Relaxed structures: Fe2Pt3Ni3

Biaxial strain was applied to Fe2Pt3Ni3 in the (001) plane. Positive strain is tensile. Indices refer to the conventional cell of the ordered crystal (C2/m). The atoms and the rest of the lattice relaxed, so that the only stress is the imposed one.

Fe2Pt3Ni3 (C2/m), -1% biaxial strain in the (001) plane, spin-polarized, relaxed in PBE (VASP):
{"group": "C2/m", "cell": {"a": 17.227, "b": 2.669, "c": 4.54, "beta": 95.28}, "sites": [["Fe", "4i", 0.2477, 0, 0.2653], ["Ni", "2c", 0, 0, 0.5], ["Ni", "4i", 0.1281, 0.5, 0.3683], ["Pt", "2b", 0, 0.5, 0], ["Pt", "4i", 0.1313, 0, 0.8635]]}

Fe2Pt3Ni3 (C2/m), +1% biaxial strain in the (001) plane, spin-polarized, relaxed in PBE (VASP):
{"group": "C2/m", "cell": {"a": 17.575, "b": 2.723, "c": 4.466, "beta": 95.0}, "sites": [["Fe", "4i", 0.2483, 0, 0.2623], ["Ni", "2c", 0, 0, 0.5], ["Ni", "4i", 0.129, 0.5, 0.3654], ["Pt", "2b", 0, 0.5, 0], ["Pt", "4i", 0.1309, 0, 0.8617]]}

Fe2Pt3Ni3 (C2/m), +2% biaxial strain in the (001) plane, spin-polarized, relaxed in PBE (VASP):
{"group": "C2/m", "cell": {"a": 17.749, "b": 2.75, "c": 4.432, "beta": 94.88}, "sites": [["Fe", "4i", 0.2486, 0, 0.2609], ["Ni", "2c", 0, 0, 0.5], ["Ni", "4i", 0.1295, 0.5, 0.3636], ["Pt", "2b", 0, 0.5, 0], ["Pt", "4i", 0.1307, 0, 0.8604]]}

Fe2Pt3Ni3 (C2/m), +2% biaxial strain in the (001) plane, other dimensions held, spin-polarized, relaxed in PBE (VASP):
{"group": "C2/m", "cell": {"a": 17.749, "b": 2.75, "c": 4.503, "beta": 95.23}, "sites": [["Fe", "4i", 0.2488, 0, 0.2621], ["Ni", "2c", 0, 0, 0.5], ["Ni", "4i", 0.1296, 0.5, 0.3653], ["Pt", "2b", 0, 0.5, 0], ["Pt", "4i", 0.1308, 0, 0.8622]]}
